Relaxed structures: InN

Biaxial strain was applied to InN in the (11-20) plane. Positive strain is tensile. The atoms and the rest of the lattice relaxed, so that the only stress is the imposed one.

InN (P63mc), relaxed in PW91 (SIESTA):
{"group": "P6_3mc", "cell": {"a": 3.607, "c": 5.836}, "sites": [["In", "2b", "1/3", "2/3", 0.0031], ["N", "2b", "1/3", "2/3", 0.3819]]}

InN (P63mc), -1% biaxial strain in the (11-20) plane, relaxed in PBEsol (VASP):
{"group": "Cmc2_1", "cell": {"a": 3.572, "b": 6.068, "c": 5.659}, "sites": [["In", "4a", 0, 0.3324, 0.9981], ["N", "4a", 0, 0.3312, 0.6169]]}

InN (P63mc), -1% biaxial strain in the (11-20) plane, relaxed in PW91 (SIESTA):
{"group": "Cmc2_1", "cell": {"a": 3.638, "b": 6.185, "c": 5.777}, "sites": [["In", "4a", 0, 0.3326, 0.9978], ["N", "4a", 0, 0.3313, 0.6172]]}

InN (P63mc), -0.5% biaxial strain in the (11-20) plane, relaxed in PBEsol (VASP):
{"group": "Cmc2_1", "cell": {"a": 3.555, "b": 6.099, "c": 5.688}, "sites": [["In", "4a", 0, 0.3329, 0.9975], ["N", "4a", 0, 0.3323, 0.6175]]}

InN (P63mc), -0.5% biaxial strain in the (11-20) plane, relaxed in PW91 (SIESTA):
{"group": "Cmc2_1", "cell": {"a": 3.623, "b": 6.217, "c": 5.807}, "sites": [["In", "4a", 0, 0.3329, 0.9974], ["N", "4a", 0, 0.3324, 0.6176]]}

InN (P63mc), +0.5% biaxial strain in the (11-20) plane, relaxed in PBEsol (VASP):
{"group": "Cmc2_1", "cell": {"a": 3.523, "b": 6.16, "c": 5.745}, "sites": [["In", "4a", 0, 0.3338, 0.4964], ["N", "4a", 0, 0.3343, 0.1186]]}

InN (P63mc), +0.5% biaxial strain in the (11-20) plane, relaxed in PW91 (SIESTA):
{"group": "Cmc2_1", "cell": {"a": 3.592, "b": 6.279, "c": 5.865}, "sites": [["In", "4a", 0, 0.3337, 0.4964], ["N", "4a", 0, 0.3342, 0.1186]]}

InN (P63mc), +1% biaxial strain in the (11-20) plane, relaxed in PBEsol (VASP):
{"group": "Cmc2_1", "cell": {"a": 3.508, "b": 6.191, "c": 5.774}, "sites": [["In", "4a", 0, 0.3342, 0.4959], ["N", "4a", 0, 0.3352, 0.1191]]}

InN (P63mc), +1% biaxial strain in the (11-20) plane, relaxed in r2SCAN (VASP):
{"group": "Cmc2_1", "cell": {"a": 3.521, "b": 6.212, "c": 5.786}, "sites": [["In", "4a", 0, 0.3342, 0.4962], ["N", "4a", 0, 0.3351, 0.1188]]}

InN (P63mc), +1% biaxial strain in the (11-20) plane, relaxed in PW91 (SIESTA):
{"group": "Cmc2_1", "cell": {"a": 3.578, "b": 6.31, "c": 5.894}, "sites": [["In", "4a", 0, 0.3341, 0.4959], ["N", "4a", 0, 0.3351, 0.1191]]}

InN (P63mc), +1% biaxial strain in the (11-20) plane, other dimensions held, relaxed in PBEsol (VASP):
{"group": "Cmc2_1", "cell": {"a": 3.539, "b": 6.191, "c": 5.774}, "sites": [["In", "4a", 0, 0.3338, 0.4964], ["N", "4a", 0, 0.3343, 0.1186]]}

InN (P63mc), +1% biaxial strain in the (11-20) plane, other dimensions held, relaxed in PW91 (SIESTA):
{"group": "Cmc2_1", "cell": {"a": 3.607, "b": 6.31, "c": 5.894}, "sites": [["In", "4a", 0, 0.3337, 0.4964], ["N", "4a", 0, 0.3343, 0.1186]]}
